Relaxed structures: CdZn3SeTe3

Hydrostatic pressure was applied to CdZn3SeTe3. The atoms and the lattice relaxed at each pressure.

CdZn3SeTe3 (R3m), relaxed in r2SCAN+D4 (our DFT code):
{"group": "R3m", "cell": {"a": 4.31, "c": 42.18}, "sites": [["Cd", "3a", 0, 0, 0.1281], ["Se", "3a", 0, 0, 0.8162], ["Te", "3a", 0, 0, 0.0613], ["Te", "3a", 0, 0, 0.3113], ["Te", "3a", 0, 0, 0.5614], ["Zn", "3a", 0, 0, 0.3737], ["Zn", "3a", 0, 0, 0.6238], ["Zn", "3a", 0, 0, 0.8741]]}

CdZn3SeTe3 (R3m), relaxed in WC (SIESTA):
{"group": "R3m", "cell": {"a": 4.334, "c": 42.283}, "sites": [["Cd", "3a", 0, 0, 0.8716], ["Se", "3a", 0, 0, 0.1845], ["Te", "3a", 0, 0, 0.4389], ["Te", "3a", 0, 0, 0.6885], ["Te", "3a", 0, 0, 0.9383], ["Zn", "3a", 0, 0, 0.1264], ["Zn", "3a", 0, 0, 0.3761], ["Zn", "3a", 0, 0, 0.6257]]}

CdZn3SeTe3 (R3m), at 2 GPa, relaxed in r2SCAN (our DFT code):
{"group": "R3m", "cell": {"a": 4.275, "c": 41.846}, "sites": [["Cd", "3a", 0, 0, 0.8719], ["Se", "3a", 0, 0, 0.1838], ["Te", "3a", 0, 0, 0.4386], ["Te", "3a", 0, 0, 0.6887], ["Te", "3a", 0, 0, 0.9387], ["Zn", "3a", 0, 0, 0.1259], ["Zn", "3a", 0, 0, 0.3761], ["Zn", "3a", 0, 0, 0.6263]]}

CdZn3SeTe3 (R3m), at 2 GPa, relaxed in PBEsol (our DFT code):
{"group": "R3m", "cell": {"a": 4.243, "c": 41.504}, "sites": [["Cd", "3a", 0, 0, 0.872], ["Se", "3a", 0, 0, 0.184], ["Te", "3a", 0, 0, 0.4386], ["Te", "3a", 0, 0, 0.6886], ["Te", "3a", 0, 0, 0.9387], ["Zn", "3a", 0, 0, 0.1258], ["Zn", "3a", 0, 0, 0.3761], ["Zn", "3a", 0, 0, 0.6262]]}

CdZn3SeTe3 (R3m), at 2 GPa, relaxed in BEEF-vdW (VASP):
{"group": "R3m", "cell": {"a": 4.344, "c": 42.537}, "sites": [["Cd", "3a", 0, 0, 0.1279], ["Se", "3a", 0, 0, 0.8162], ["Te", "3a", 0, 0, 0.0612], ["Te", "3a", 0, 0, 0.3114], ["Te", "3a", 0, 0, 0.5615], ["Zn", "3a", 0, 0, 0.3738], ["Zn", "3a", 0, 0, 0.6239], ["Zn", "3a", 0, 0, 0.8742]]}

CdZn3SeTe3 (R3m), at 2 GPa, relaxed in WC (SIESTA):
{"group": "R3m", "cell": {"a": 4.282, "c": 41.772}, "sites": [["Cd", "3a", 0, 0, 0.1283], ["Se", "3a", 0, 0, 0.8154], ["Te", "3a", 0, 0, 0.0617], ["Te", "3a", 0, 0, 0.3115], ["Te", "3a", 0, 0, 0.5612], ["Zn", "3a", 0, 0, 0.3743], ["Zn", "3a", 0, 0, 0.6239], ["Zn", "3a", 0, 0, 0.8737]]}

CdZn3SeTe3 (R3m), at 4 GPa, relaxed in r2SCAN (our DFT code):
{"group": "R3m", "cell": {"a": 4.23, "c": 41.415}, "sites": [["Cd", "3a", 0, 0, 0.128], ["Se", "3a", 0, 0, 0.8162], ["Te", "3a", 0, 0, 0.0612], ["Te", "3a", 0, 0, 0.3113], ["Te", "3a", 0, 0, 0.5615], ["Zn", "3a", 0, 0, 0.3737], ["Zn", "3a", 0, 0, 0.6239], ["Zn", "3a", 0, 0, 0.8742]]}

CdZn3SeTe3 (R3m), at 4 GPa, relaxed in PBEsol (our DFT code):
{"group": "R3m", "cell": {"a": 4.199, "c": 41.079}, "sites": [["Cd", "3a", 0, 0, 0.1279], ["Se", "3a", 0, 0, 0.816], ["Te", "3a", 0, 0, 0.0613], ["Te", "3a", 0, 0, 0.3114], ["Te", "3a", 0, 0, 0.5615], ["Zn", "3a", 0, 0, 0.3738], ["Zn", "3a", 0, 0, 0.6239], ["Zn", "3a", 0, 0, 0.8742]]}

CdZn3SeTe3 (R3m), at 4 GPa, relaxed in BEEF-vdW (VASP):
{"group": "R3m", "cell": {"a": 4.292, "c": 42.029}, "sites": [["Cd", "3a", 0, 0, 0.1278], ["Se", "3a", 0, 0, 0.8162], ["Te", "3a", 0, 0, 0.0612], ["Te", "3a", 0, 0, 0.3114], ["Te", "3a", 0, 0, 0.5615], ["Zn", "3a", 0, 0, 0.3738], ["Zn", "3a", 0, 0, 0.6239], ["Zn", "3a", 0, 0, 0.8743]]}

CdZn3SeTe3 (R3m), at 4 GPa, relaxed in WC (SIESTA):
{"group": "R3m", "cell": {"a": 4.238, "c": 41.348}, "sites": [["Cd", "3a", 0, 0, 0.1282], ["Se", "3a", 0, 0, 0.8155], ["Te", "3a", 0, 0, 0.0617], ["Te", "3a", 0, 0, 0.3115], ["Te", "3a", 0, 0, 0.5612], ["Zn", "3a", 0, 0, 0.3742], ["Zn", "3a", 0, 0, 0.6239], ["Zn", "3a", 0, 0, 0.8738]]}

CdZn3SeTe3 (R3m), at 8 GPa, relaxed in r2SCAN (our DFT code):
{"group": "R3m", "cell": {"a": 4.155, "c": 40.706}, "sites": [["Cd", "3a", 0, 0, 0.8722], ["Se", "3a", 0, 0, 0.1838], ["Te", "3a", 0, 0, 0.4385], ["Te", "3a", 0, 0, 0.6887], ["Te", "3a", 0, 0, 0.9388], ["Zn", "3a", 0, 0, 0.1257], ["Zn", "3a", 0, 0, 0.3761], ["Zn", "3a", 0, 0, 0.6263]]}

CdZn3SeTe3 (R3m), at 8 GPa, relaxed in PBEsol (our DFT code):
{"group": "R3m", "cell": {"a": 4.126, "c": 40.383}, "sites": [["Cd", "3a", 0, 0, 0.1278], ["Se", "3a", 0, 0, 0.816], ["Te", "3a", 0, 0, 0.0612], ["Te", "3a", 0, 0, 0.3114], ["Te", "3a", 0, 0, 0.5615], ["Zn", "3a", 0, 0, 0.3738], ["Zn", "3a", 0, 0, 0.6239], ["Zn", "3a", 0, 0, 0.8743]]}

CdZn3SeTe3 (R3m), at 8 GPa, relaxed in BEEF-vdW (VASP):
{"group": "R3m", "cell": {"a": 4.207, "c": 41.206}, "sites": [["Cd", "3a", 0, 0, 0.8723], ["Se", "3a", 0, 0, 0.1838], ["Te", "3a", 0, 0, 0.4385], ["Te", "3a", 0, 0, 0.6886], ["Te", "3a", 0, 0, 0.9388], ["Zn", "3a", 0, 0, 0.1256], ["Zn", "3a", 0, 0, 0.376], ["Zn", "3a", 0, 0, 0.6262]]}

CdZn3SeTe3 (R3m), at 8 GPa, relaxed in r2SCAN+D4 (our DFT code):
{"group": "R3m", "cell": {"a": 4.142, "c": 40.584}, "sites": [["Cd", "3a", 0, 0, 0.1278], ["Se", "3a", 0, 0, 0.8162], ["Te", "3a", 0, 0, 0.0612], ["Te", "3a", 0, 0, 0.3113], ["Te", "3a", 0, 0, 0.5615], ["Zn", "3a", 0, 0, 0.3737], ["Zn", "3a", 0, 0, 0.6239], ["Zn", "3a", 0, 0, 0.8743]]}

CdZn3SeTe3 (R3m), at 8 GPa, relaxed in WC (SIESTA):
{"group": "R3m", "cell": {"a": 4.165, "c": 40.645}, "sites": [["Cd", "3a", 0, 0, 0.1281], ["Se", "3a", 0, 0, 0.8155], ["Te", "3a", 0, 0, 0.0616], ["Te", "3a", 0, 0, 0.3115], ["Te", "3a", 0, 0, 0.5613], ["Zn", "3a", 0, 0, 0.3742], ["Zn", "3a", 0, 0, 0.6239], ["Zn", "3a", 0, 0, 0.8739]]}
